Relaxed structures: CdZnS2

In CdZnS2, every S atom was replaced by O, Se or Te. Each began in the structure of CdZnS2, and the atoms and the lattice relaxed within its symmetry.

CdZnO2 (P3m1), relaxed in r2SCAN (VASP):
{"group": "P3m1", "cell": {"a": 3.377, "c": 22.731}, "sites": [["Cd", "1a", 0, 0, 0.8759], ["Cd", "1b", "1/3", "2/3", 0.0137], ["Cd", "1b", "1/3", "2/3", 0.4881], ["Cd", "1c", "2/3", "1/3", 0.738], ["O", "1a", 0, 0, 0.1665], ["O", "1a", 0, 0, 0.5297], ["O", "1a", 0, 0, 0.7802], ["O", "1b", "1/3", "2/3", 0.391], ["O", "1b", "1/3", "2/3", 0.9181], ["O", "1c", "2/3", "1/3", 0.0554], ["O", "1c", "2/3", "1/3", 0.2786], ["O", "1c", "2/3", "1/3", 0.6411], ["Zn", "1a", 0, 0, 0.2525], ["Zn", "1a", 0, 0, 0.615], ["Zn", "1c", "2/3", "1/3", 0.1407], ["Zn", "1c", "2/3", "1/3", 0.3651]]}

CdZnO2 (P3m1), relaxed in PBE (VASP):
{"group": "P3m1", "cell": {"a": 3.432, "c": 22.925}, "sites": [["Cd", "1a", 0, 0, 0.8761], ["Cd", "1b", "1/3", "2/3", 0.0134], ["Cd", "1b", "1/3", "2/3", 0.4888], ["Cd", "1c", "2/3", "1/3", 0.7388], ["O", "1a", 0, 0, 0.166], ["O", "1a", 0, 0, 0.5296], ["O", "1a", 0, 0, 0.78], ["O", "1b", "1/3", "2/3", 0.3913], ["O", "1b", "1/3", "2/3", 0.9174], ["O", "1c", "2/3", "1/3", 0.0543], ["O", "1c", "2/3", "1/3", 0.2784], ["O", "1c", "2/3", "1/3", 0.6416], ["Zn", "1a", 0, 0, 0.2526], ["Zn", "1a", 0, 0, 0.6156], ["Zn", "1c", "2/3", "1/3", 0.1403], ["Zn", "1c", "2/3", "1/3", 0.3654]]}

CdZnTe2 (P3m1), relaxed in r2SCAN (VASP):
{"group": "P3m1", "cell": {"a": 4.47, "c": 29.508}, "sites": [["Cd", "1a", 0, 0, 0.8758], ["Cd", "1b", "1/3", "2/3", 0.008], ["Cd", "1b", "1/3", "2/3", 0.4933], ["Cd", "1c", "2/3", "1/3", 0.7432], ["Te", "1a", 0, 0, 0.1619], ["Te", "1a", 0, 0, 0.5299], ["Te", "1a", 0, 0, 0.7802], ["Te", "1b", "1/3", "2/3", 0.3975], ["Te", "1b", "1/3", "2/3", 0.9125], ["Te", "1c", "2/3", "1/3", 0.0446], ["Te", "1c", "2/3", "1/3", 0.2801], ["Te", "1c", "2/3", "1/3", 0.6471], ["Zn", "1a", 0, 0, 0.2522], ["Zn", "1a", 0, 0, 0.6195], ["Zn", "1c", "2/3", "1/3", 0.1341], ["Zn", "1c", "2/3", "1/3", 0.3698]]}

CdZnTe2 (P3m1), relaxed in PBE (VASP):
{"group": "P3m1", "cell": {"a": 4.52, "c": 29.755}, "sites": [["Cd", "1a", 0, 0, 0.8758], ["Cd", "1b", "1/3", "2/3", 0.0078], ["Cd", "1b", "1/3", "2/3", 0.4938], ["Cd", "1c", "2/3", "1/3", 0.7436], ["Te", "1a", 0, 0, 0.1615], ["Te", "1a", 0, 0, 0.5301], ["Te", "1a", 0, 0, 0.7801], ["Te", "1b", "1/3", "2/3", 0.3978], ["Te", "1b", "1/3", "2/3", 0.9121], ["Te", "1c", "2/3", "1/3", 0.0439], ["Te", "1c", "2/3", "1/3", 0.28], ["Te", "1c", "2/3", "1/3", 0.6474], ["Zn", "1a", 0, 0, 0.2519], ["Zn", "1a", 0, 0, 0.62], ["Zn", "1c", "2/3", "1/3", 0.1338], ["Zn", "1c", "2/3", "1/3", 0.3701]]}

CdZnSe2 (P3m1), held on the lattice of CdZnS2, relaxed in r2SCAN (VASP):
{"group": "P3m1", "cell": {"a": 3.969, "c": 26.33}, "sites": [["Cd", "1a", 0, 0, 0.875], ["Cd", "1b", "1/3", "2/3", 0.0097], ["Cd", "1b", "1/3", "2/3", 0.4904], ["Cd", "1c", "2/3", "1/3", 0.7399], ["Se", "1a", 0, 0, 0.1637], ["Se", "1a", 0, 0, 0.5299], ["Se", "1a", 0, 0, 0.7798], ["Se", "1b", "1/3", "2/3", 0.3947], ["Se", "1b", "1/3", "2/3", 0.9145], ["Se", "1c", "2/3", "1/3", 0.0491], ["Se", "1c", "2/3", "1/3", 0.2796], ["Se", "1c", "2/3", "1/3", 0.6441], ["Zn", "1a", 0, 0, 0.2534], ["Zn", "1a", 0, 0, 0.6189], ["Zn", "1c", "2/3", "1/3", 0.1379], ["Zn", "1c", "2/3", "1/3", 0.369]]}

CdZnSe2 (P3m1), held on the lattice of CdZnS2, relaxed in PBE (VASP):
{"group": "P3m1", "cell": {"a": 4.012, "c": 26.521}, "sites": [["Cd", "1a", 0, 0, 0.8751], ["Cd", "1b", "1/3", "2/3", 0.0096], ["Cd", "1b", "1/3", "2/3", 0.4908], ["Cd", "1c", "2/3", "1/3", 0.7404], ["Se", "1a", 0, 0, 0.1633], ["Se", "1a", 0, 0, 0.5298], ["Se", "1a", 0, 0, 0.7797], ["Se", "1b", "1/3", "2/3", 0.3949], ["Se", "1b", "1/3", "2/3", 0.9142], ["Se", "1c", "2/3", "1/3", 0.0484], ["Se", "1c", "2/3", "1/3", 0.2796], ["Se", "1c", "2/3", "1/3", 0.6443], ["Zn", "1a", 0, 0, 0.2533], ["Zn", "1a", 0, 0, 0.6191], ["Zn", "1c", "2/3", "1/3", 0.1377], ["Zn", "1c", "2/3", "1/3", 0.3694]]}
